Relaxed structures: WMoS3Se

A uniaxial stress strained WMoS3Se along [0001]. Positive strain is tensile. The atoms and the rest of the lattice relaxed, so that the only stress is the imposed one.

WMoS3Se (P3m1), -1.2% uniaxial strain along [0001], relaxed in PBE+D3(BJ) (VASP):
{"group": "P3m1", "cell": {"a": 3.183, "c": 24.241}, "sites": [["Mo", "1a", 0, 0, 0.6314], ["Mo", "1b", "1/3", "2/3", 0.8756], ["S", "1a", 0, 0, 0.4408], ["S", "1a", 0, 0, 0.8115], ["S", "1a", 0, 0, 0.9395], ["S", "1b", "1/3", "2/3", 0.0567], ["S", "1b", "1/3", "2/3", 0.1857], ["S", "1b", "1/3", "2/3", 0.6948], ["Se", "1a", 0, 0, 0.3054], ["Se", "1b", "1/3", "2/3", 0.5604], ["W", "1a", 0, 0, 0.1212], ["W", "1b", "1/3", "2/3", 0.3769]]}

WMoS3Se (P3m1), -2.4% uniaxial strain along [0001], relaxed in PBE+D3(BJ) (VASP):
{"group": "P3m1", "cell": {"a": 3.186, "c": 23.946}, "sites": [["Mo", "1a", 0, 0, 0.6315], ["Mo", "1b", "1/3", "2/3", 0.8756], ["S", "1a", 0, 0, 0.4415], ["S", "1a", 0, 0, 0.8109], ["S", "1a", 0, 0, 0.9402], ["S", "1b", "1/3", "2/3", 0.056], ["S", "1b", "1/3", "2/3", 0.1863], ["S", "1b", "1/3", "2/3", 0.6955], ["Se", "1a", 0, 0, 0.3047], ["Se", "1b", "1/3", "2/3", 0.5598], ["W", "1a", 0, 0, 0.1212], ["W", "1b", "1/3", "2/3", 0.3769]]}

WMoS3Se (P3m1), -3.6% uniaxial strain along [0001], relaxed in PBE+D3(BJ) (VASP):
{"group": "P3m1", "cell": {"a": 3.188, "c": 23.652}, "sites": [["Mo", "1a", 0, 0, 0.6315], ["Mo", "1b", "1/3", "2/3", 0.8756], ["S", "1a", 0, 0, 0.4422], ["S", "1a", 0, 0, 0.8102], ["S", "1a", 0, 0, 0.9408], ["S", "1b", "1/3", "2/3", 0.0553], ["S", "1b", "1/3", "2/3", 0.1869], ["S", "1b", "1/3", "2/3", 0.6962], ["Se", "1a", 0, 0, 0.304], ["Se", "1b", "1/3", "2/3", 0.5592], ["W", "1a", 0, 0, 0.1211], ["W", "1b", "1/3", "2/3", 0.3769]]}

WMoS3Se (P3m1), -3.6% uniaxial strain along [0001], other dimensions held, relaxed in PBE+D3(BJ) (VASP):
{"group": "P3m1", "cell": {"a": 3.182, "c": 23.652}, "sites": [["Mo", "1a", 0, 0, 0.6315], ["Mo", "1b", "1/3", "2/3", 0.8756], ["S", "1a", 0, 0, 0.4423], ["S", "1a", 0, 0, 0.8102], ["S", "1a", 0, 0, 0.9409], ["S", "1b", "1/3", "2/3", 0.0552], ["S", "1b", "1/3", "2/3", 0.1869], ["S", "1b", "1/3", "2/3", 0.6963], ["Se", "1a", 0, 0, 0.3039], ["Se", "1b", "1/3", "2/3", 0.5591], ["W", "1a", 0, 0, 0.1211], ["W", "1b", "1/3", "2/3", 0.3769]]}
